Relaxed structures: Y2Ni3Cu

Films of Y2Ni3Cu with (10-10) faces were cut to different thicknesses. Each has the bulk's composition, and bare surfaces. Indices refer to the conventional cell of the ordered crystal (P63/mmc). The in-plane lattice was held at the bulk's, and all atoms relaxed.

Y2Ni3Cu (P63/mmc), relaxed in r2SCAN+rVV10:
{"group": "P6_3/mmc", "cell": {"a": 5.112, "c": 8.107}, "sites": [["Cu", "2a", 0, 0, 0], ["Ni", "6h", 0.1654, 0.3308, 0.75], ["Y", "4f", "1/3", "2/3", 0.0608]]}

The (10-10) surface of Y2Ni3Cu (P63/mmc), 4.4 Å film, relaxed in r2SCAN:
12
Lattice="5.1337 0 0 0 8.1438 0 0 0 15.9347" pbc="T T F"
Y 0 0.293 6.364
Ni 2.567 2.036 6.43
Y 0 3.779 6.364
Ni 1.193 6.108 7.669
Ni 3.941 6.108 7.669
Cu 2.567 0 7.967
Cu 2.567 4.072 7.967
Ni 1.193 2.036 8.266
Ni 3.941 2.036 8.266
Ni 2.567 6.108 9.505
Y 0 4.365 9.571
Y 0 7.851 9.571

The (10-10) surface of Y2Ni3Cu (P63/mmc), 4.4 Å film, relaxed in PBEsol:
12
Lattice="5.0829 0 0 0 8.0987 0 0 0 15.9347" pbc="T T F"
Y 0 0.305 6.382
Ni 2.541 2.025 6.43
Y 0 3.745 6.382
Ni 1.185 6.074 7.651
Ni 3.898 6.074 7.651
Cu 2.541 0 7.967
Cu 2.541 4.049 7.967
Ni 1.185 2.025 8.283
Ni 3.898 2.025 8.283
Ni 2.541 6.074 9.505
Y 0 4.354 9.552
Y 0 7.794 9.552

The (10-10) surface of Y2Ni3Cu (P63/mmc), 4.4 Å film, relaxed in r2SCAN+rVV10:
12
Lattice="5.1121 0 0 0 8.1066 0 0 0 15.9347" pbc="T T F"
Y 0 0.285 6.359
Ni 2.556 2.027 6.431
Y 0 3.768 6.359
Ni 1.19 6.08 7.666
Ni 3.922 6.08 7.666
Cu 2.556 0 7.967
Cu 2.556 4.053 7.967
Ni 1.19 2.027 8.269
Ni 3.922 2.027 8.269
Ni 2.556 6.08 9.504
Y 0 4.339 9.575
Y 0 7.821 9.575

The (10-10) surface of Y2Ni3Cu (P63/mmc), 8.8 Å film, relaxed in r2SCAN:
24
Lattice="5.1337 0 0 0 8.1438 0 0 0 20.3367" pbc="T T F"
Y 0 0.331 6.336
Y 0 3.741 6.336
Ni 2.567 2.036 6.598
Ni 1.247 6.108 7.484
Ni 3.887 6.108 7.484
Cu 2.567 0.001 7.906
Cu 2.567 4.071 7.906
Ni 1.242 2.036 8.574
Ni 3.892 2.036 8.574
Y 0 4.548 9.443
Y 0 7.668 9.443
Ni 2.567 6.108 9.512
Ni 0 2.036 10.825
Y 2.567 0.476 10.894
Y 2.567 3.596 10.894
Ni 1.325 6.108 11.763
Ni 3.809 6.108 11.763
Cu 0 4.073 12.431
Cu 0 8.143 12.431
Ni 1.32 2.036 12.852
Ni 3.814 2.036 12.852
Ni 0 6.108 13.738
Y 2.567 4.403 14
Y 2.567 7.813 14

The (10-10) surface of Y2Ni3Cu (P63/mmc), 8.8 Å film, relaxed in PBEsol:
24
Lattice="5.0829 0 0 0 8.0987 0 0 0 20.3367" pbc="T T F"
Y 0 0.339 6.385
Y 0 3.71 6.385
Ni 2.541 2.025 6.61
Ni 1.228 6.074 7.494
Ni 3.855 6.074 7.494
Cu 2.541 4.05 7.924
Cu 2.541 8.098 7.924
Ni 1.231 2.025 8.595
Ni 3.852 2.025 8.595
Y 0 4.531 9.454
Ni 2.541 6.074 9.524
Y 0 7.617 9.454
Ni 0 2.025 10.813
Y 2.541 0.482 10.883
Y 2.541 3.567 10.883
Ni 1.31 6.074 11.741
Ni 3.773 6.074 11.741
Cu 0 0.001 12.413
Cu 0 4.048 12.413
Ni 1.313 2.025 12.843
Ni 3.77 2.025 12.843
Ni 0 6.074 13.727
Y 2.541 4.389 13.952
Y 2.541 7.76 13.952

The (10-10) surface of Y2Ni3Cu (P63/mmc), 8.8 Å film, relaxed in r2SCAN+rVV10:
24
Lattice="5.1121 0 0 0 8.1066 0 0 0 20.3367" pbc="T T F"
Y 0 0.325 6.337
Y 0 3.728 6.337
Ni 2.556 2.027 6.607
Ni 1.245 6.08 7.485
Ni 3.867 6.08 7.485
Cu 2.556 0.002 7.914
Cu 2.556 4.051 7.914
Ni 1.237 2.027 8.583
Ni 3.875 2.027 8.583
Y 0 4.528 9.444
Y 0 7.632 9.444
Ni 2.556 6.08 9.513
Ni 0 2.027 10.823
Y 2.556 0.474 10.892
Y 2.556 3.579 10.892
Ni 1.319 6.08 11.754
Ni 3.793 6.08 11.754
Cu 0 4.056 12.423
Cu 0 8.104 12.423
Ni 1.311 2.027 12.851
Ni 3.801 2.027 12.851
Ni 0 6.08 13.73
Y 2.556 4.379 14
Y 2.556 7.781 14

The (10-10) surface of Y2Ni3Cu (P63/mmc), 13.2 Å film, relaxed in r2SCAN:
36
Lattice="5.1337 0 0 0 8.1438 0 0 0 24.7388" pbc="T T F"
Y 0 0.332 6.308
Y 0 3.74 6.308
Ni 2.567 2.036 6.6
Ni 1.247 6.108 7.452
Ni 3.887 6.108 7.452
Cu 2.567 4.076 7.889
Cu 2.567 8.139 7.889
Ni 1.247 2.036 8.586
Ni 3.887 2.036 8.586
Y 0 4.542 9.405
Y 0 7.674 9.405
Ni 2.567 6.108 9.493
Y 2.567 0.498 10.872
Ni 0 2.036 10.881
Y 2.567 3.574 10.872
Ni 1.279 6.108 11.685
Ni 3.855 6.108 11.685
Cu 0 0 12.369
Cu 0 4.072 12.369
Ni 1.279 2.036 13.054
Ni 3.855 2.036 13.054
Y 2.567 4.57 13.867
Ni 0 6.108 13.858
Y 2.567 7.646 13.867
Ni 2.567 2.036 15.245
Y 0 0.47 15.334
Y 0 3.602 15.334
Ni 1.247 6.108 16.153
Ni 3.887 6.108 16.153
Cu 2.567 0.005 16.85
Cu 2.567 4.067 16.85
Ni 1.247 2.036 17.287
Ni 3.887 2.036 17.287
Ni 2.567 6.108 18.139
Y 0 4.404 18.43
Y 0 7.812 18.43

The (10-10) surface of Y2Ni3Cu (P63/mmc), 13.2 Å film, relaxed in PBEsol:
36
Lattice="5.0829 0 0 0 8.0987 0 0 0 24.7388" pbc="T T F"
Y 0 0.339 6.379
Y 0 3.71 6.379
Ni 2.541 2.025 6.634
Ni 1.23 6.074 7.481
Ni 3.853 6.074 7.481
Cu 2.541 4.055 7.931
Cu 2.541 8.093 7.931
Ni 1.234 2.025 8.629
Ni 3.849 2.025 8.629
Y 0 4.527 9.439
Y 0 7.621 9.439
Ni 2.541 6.074 9.524
Y 2.541 0.503 10.886
Ni 0 2.025 10.883
Y 2.541 3.547 10.886
Ni 1.272 6.074 11.688
Ni 3.811 6.074 11.688
Cu 0 0 12.369
Cu 0 4.049 12.369
Ni 1.272 2.025 13.05
Ni 3.811 2.025 13.05
Y 2.541 4.552 13.852
Ni 0 6.074 13.856
Y 2.541 7.596 13.852
Ni 2.541 2.025 15.214
Y 0 0.478 15.3
Y 0 3.571 15.3
Ni 1.234 6.074 16.11
Ni 3.849 6.074 16.11
Cu 2.541 0.006 16.808
Cu 2.541 4.044 16.808
Ni 1.23 2.025 17.257
Ni 3.853 2.025 17.257
Ni 2.541 6.074 18.105
Y 0 4.388 18.36
Y 0 7.76 18.36

The (10-10) surface of Y2Ni3Cu (P63/mmc), 13.2 Å film, relaxed in r2SCAN+rVV10:
36
Lattice="5.1121 0 0 0 8.1066 0 0 0 24.7388" pbc="T T F"
Y 0 0.325 6.316
Y 0 3.728 6.316
Ni 2.556 2.027 6.616
Ni 1.245 6.08 7.461
Ni 3.867 6.08 7.461
Cu 2.556 4.056 7.906
Cu 2.556 8.104 7.906
Ni 1.242 2.027 8.603
Ni 3.87 2.027 8.603
Y 0 4.521 9.414
Y 0 7.639 9.414
Ni 2.556 6.08 9.503
Y 2.556 0.497 10.878
Ni 0 2.027 10.888
Y 2.556 3.556 10.878
Ni 1.273 6.08 11.684
Ni 3.839 6.08 11.684
Cu 0 0 12.369
Cu 0 4.053 12.369
Ni 1.273 2.027 13.055
Ni 3.839 2.027 13.055
Y 2.556 4.55 13.861
Ni 0 6.08 13.851
Y 2.556 7.609 13.861
Ni 2.556 2.027 15.236
Y 0 0.467 15.324
Y 0 3.586 15.324
Ni 1.242 6.08 16.136
Ni 3.87 6.08 16.136
Cu 2.556 0.003 16.833
Cu 2.556 4.051 16.833
Ni 1.245 2.027 17.278
Ni 3.867 2.027 17.278
Ni 2.556 6.08 18.123
Y 0 4.378 18.423
Y 0 7.782 18.423
